Relaxed structures: Be2Zn3Se2Te3

One point defect at a time was put into Be2Zn3Se2Te3: Be vacancy (next to 1 Se and 3 Te); Te-on-Se antisite (next to 4 Be). The perfect cell has 30 atoms. Its lattice was held, and the atoms relaxed.

Be2Zn3Se2Te3 (Cm), relaxed in PBE:
{"group": "Cm", "cell": {"a": 7.108, "b": 4.104, "c": 16.934, "beta": 98.04}, "sites": [["Be", "2a", 0.2982, 0, 0.8942], ["Be", "2a", 0.4075, 0.5, 0.7226], ["Se", "2a", 0.342, 0, 0.0264], ["Se", "2a", 0.4522, 0.5, 0.8559], ["Te", "2a", 0.0582, 0.5, 0.6749], ["Te", "2a", 0.1513, 0, 0.4537], ["Te", "2a", 0.2445, 0.5, 0.2334], ["Zn", "2a", 0.0058, 0.5, 0.5172], ["Zn", "2a", 0.0989, 0, 0.2966], ["Zn", "2a", 0.1916, 0.5, 0.0752]]}

A neutral Be vacancy (next to 1 Se and 3 Te) in Be2Zn3Se2Te3 (Cm), 30-atom cell, spin-polarized, relaxed in PBE:
29
Lattice="0 7.1082 0 6.1559 3.5541 0 -2.052 -1.1847 -16.7678" pbc="T T T"
Se 2.052 1.185 -16.331
Se 0.008 4.738 -16.329
Se 4.107 4.746 -16.329
Zn -0.001 -0.001 -15.557
Zn 2.06 3.553 -15.555
Zn 4.107 7.116 -15.555
Te -0.005 -0.003 -12.872
Te 2.051 3.552 -12.867
Te 4.102 7.108 -12.867
Zn -0.003 2.366 -11.79
Zn 4.101 2.368 -11.784
Zn 2.048 5.923 -11.79
Te -0.005 2.342 -9.165
Te 4.122 2.38 -9.162
Te 2.026 5.933 -9.165
Zn 2.073 1.197 -8.021
Zn -0.003 4.703 -8.02
Zn 4.071 4.754 -8.02
Te 2.058 1.188 -5.436
Te 0 4.74 -5.438
Te 4.105 4.738 -5.438
Be 2.05 3.556 -4.654
Be 4.104 7.106 -4.654
Se 0.005 0.003 -2.376
Se 2.054 3.556 -2.42
Se 4.107 7.109 -2.42
Be 0.004 2.29 -1.808
Be 4.175 2.411 -1.81
Be 1.985 5.967 -1.808

A neutral Te-on-Se antisite (next to 4 Be) in Be2Zn3Se2Te3 (Cm), 30-atom cell, relaxed in PBE:
30
Lattice="0 7.1082 0 6.1559 3.5541 0 -2.052 -1.1847 -16.7678" pbc="T T T"
Se 2.031 1.173 -16.286
Se 0.023 4.726 -16.286
Se 4.104 4.765 -16.286
Zn -0.009 -0.005 -15.485
Zn 2.063 3.549 -15.479
Zn 4.105 7.121 -15.479
Te -0.007 -0.004 -12.845
Te 2.059 3.55 -12.837
Te 4.104 7.116 -12.837
Zn 0 2.367 -11.803
Zn 4.106 2.371 -11.778
Zn 2.05 5.925 -11.803
Te -0.001 2.357 -9.177
Te 4.114 2.375 -9.159
Te 2.041 5.929 -9.177
Zn 2.063 1.191 -8.122
Zn 0.004 4.718 -8.122
Zn 4.088 4.752 -8.122
Te 2.069 1.194 -5.488
Te 0.002 4.72 -5.488
Te 4.088 4.75 -5.488
Be 0 0 -4.812
Be 2.053 3.554 -4.655
Be 4.104 7.109 -4.655
Te -0.002 -0.001 -2.411
Se 2.051 3.553 -2.407
Se 4.103 7.108 -2.407
Be 4.004 2.312 -1.733
Be -0.001 2.485 -1.733
Be 2.151 5.865 -1.733
